Relaxed structures: VNi2

In VNi2, every V atom was replaced by Cr, Mo or Hf. Each began in the structure of VNi2, and the atoms and the lattice relaxed within its symmetry.

CrNi2 (Immm), relaxed in PBEsol (GPAW):
{"group": "Immm", "cell": {"a": 2.445, "b": 3.525, "c": 7.327}, "sites": [["Cr", "2a", 0, 0, 0], ["Ni", "4i", 0, 0, 0.3338]]}

CrNi2 (Immm), relaxed in PBE (SIESTA):
{"group": "Immm", "cell": {"a": 2.471, "b": 3.557, "c": 7.397}, "sites": [["Cr", "2a", 0, 0, 0], ["Ni", "4i", 0, 0, 0.3337]]}

MoNi2 (Immm), relaxed in PBEsol (GPAW):
{"group": "Immm", "cell": {"a": 2.591, "b": 3.614, "c": 7.62}, "sites": [["Mo", "2a", 0, 0, 0], ["Ni", "4i", 0, 0, 0.3309]]}

MoNi2 (Immm), relaxed in PBE (SIESTA):
{"group": "Immm", "cell": {"a": 2.619, "b": 3.657, "c": 7.694}, "sites": [["Mo", "2a", 0, 0, 0], ["Ni", "4i", 0, 0, 0.3306]]}

HfNi2 (I4/mmm), relaxed in PBEsol (GPAW):
{"group": "I4/mmm", "cell": {"a": 3.195, "c": 8.051}, "sites": [["Hf", "2a", 0, 0, 0], ["Ni", "4e", 0, 0, 0.332]]}

HfNi2 (started in I4/mmm), relaxed in PBE (SIESTA):
{"group": "Immm", "cell": {"a": 3.216, "b": 3.22, "c": 8.178}, "sites": [["Hf", "2a", 0, 0, 0], ["Ni", "4i", 0, 0, 0.3318]]}

HfNi2 (Immm), held on the lattice of VNi2, relaxed in PBEsol (GPAW):
{"group": "Immm", "cell": {"a": 2.502, "b": 3.523, "c": 7.52}, "sites": [["Hf", "2a", 0, 0, 0], ["Ni", "4i", 0, 0, 0.3249]]}

HfNi2 (Immm), held on the lattice of VNi2, relaxed in PBE (SIESTA):
{"group": "Immm", "cell": {"a": 2.539, "b": 3.552, "c": 7.593}, "sites": [["Hf", "2a", 0, 0, 0], ["Ni", "4i", 0, 0, 0.3256]]}
